Ge3HfSn2O9 (P4mm)

This crystal was modelled from Pb3ZrTi2O9 (P4mm; itself made from PbTiO3 by substitution) by replacing Zr by Hf, then replacing Pb by Ge, then replacing Ti by Sn.

The geometry is from rVV10 (our DFT code, 420 eV cutoff) under symmetry constraints. Single-point runs followed with the hybrid HSE06 (our DFT code) and r2SCAN (our DFT code).

Computing times, on virtual CPUs of a shared Intel Xeon (Granite Rapids) server
Method | k-points | One run
rVV10 (our DFT code) | 8×8×2 | 2.8 min on 1 CPU
r2SCAN (our DFT code) | 8×8×2 | 85 s on 1 CPU
HSE06 (our DFT code) | 5×5×1 | 6.2 min on 1 CPU
One run is the wall time to compute the 15-atom cell from scratch, at fixed geometry with those k-points, plus any analysis of its bands, orbitals and charges, which differs between methods.

A machine-learned potential finds that this structure, once disturbed, distorts and gains at least 163 meV per atom. The HSE06 k-mesh misses a band edge, which was reached by a step of 0.33 eV along the rVV10 bands. The geometry comes from the rVV10 functional, which tends to make lattice constants too large, by up to about 3%.

The crystal is tetragonal (P4mm). Its primitive cell in extended XYZ format, in Å:
15
Lattice="4.0573 0 0 0 4.0573 0 0 0 12.6931" pbc="T T T"
O 0 2.029 1.998
O 2.029 0 1.998
O 2.029 2.029 4.381
O 0 2.029 6.145
O 2.029 0 6.145
O 2.029 2.029 8.577
O 0 2.029 10.366
O 2.029 0 10.366
O 2.029 2.029 0.107
Sn 2.029 2.029 6.607
Sn 2.029 2.029 10.829
Hf 2.029 2.029 2.425
Ge 0 0 0.785
Ge 0 0 4.997
Ge 0 0 9.194

Property | rVV10 | HSE06 | r2SCAN
Band gap (eV) | 1.53 | 2.75 | 1.81
Formation energy (eV/atom) | −1.707 | n/a | n/a
Volume per atom (Å³) | 13.93 | n/a | n/a
Harmonic-mean electron mass (m_e) | 0.515 | n/a | 0.492
Harmonic-mean hole mass (m_e) | 1.72 | n/a | 1.47

In rVV10 the gap is indirect; the valence edge is mainly O p; the conduction edge is mainly Ge p. In VASP, rVV10 gives a harmonic-mean hole mass of 1.88 m_e.